Relaxed structures: Ru

Films of Ru with (001) faces were cut to different thicknesses. Each has the bulk's composition, and bare surfaces. The in-plane lattice was held at the bulk's, and all atoms relaxed.

The (001) surface of Ru (Fm-3m), 5.6 Å film, relaxed in PBEsol (Quantum ESPRESSO):
3
Lattice="2.6662 0 0 0 2.6662 0 0 0 16.7662" pbc="T T F"
Ru 1.333 1.333 6.571
Ru 0 0 8.383
Ru 1.333 1.333 10.196

The (001) surface of Ru (Fm-3m), 9.4 Å film, relaxed in PBEsol (Quantum ESPRESSO):
5
Lattice="2.6662 0 0 0 2.6662 0 0 0 20.5325" pbc="T T F"
Ru 1.333 1.333 6.577
Ru 0 0 8.36
Ru 1.333 1.333 10.266
Ru 0 0 12.172
Ru 1.333 1.333 13.956

The (001) surface of Ru (Fm-3m), 13.2 Å film, relaxed in PBEsol (Quantum ESPRESSO):
7
Lattice="2.6662 0 0 0 2.6662 0 0 0 24.2987" pbc="T T F"
Ru 1.333 1.333 6.58
Ru 0 0 8.346
Ru 1.333 1.333 10.284
Ru 0 0 12.149
Ru 1.333 1.333 14.015
Ru 0 0 15.953
Ru 1.333 1.333 17.719

The (001) surface of Ru (Fm-3m), 16.9 Å film, relaxed in PBEsol (Quantum ESPRESSO):
9
Lattice="2.6662 0 0 0 2.6662 0 0 0 28.065" pbc="T T F"
Ru 1.333 1.333 6.577
Ru 0 0 8.335
Ru 1.333 1.333 10.286
Ru 0 0 12.129
Ru 1.333 1.333 14.032
Ru 0 0 15.936
Ru 1.333 1.333 17.779
Ru 0 0 19.73
Ru 1.333 1.333 21.487
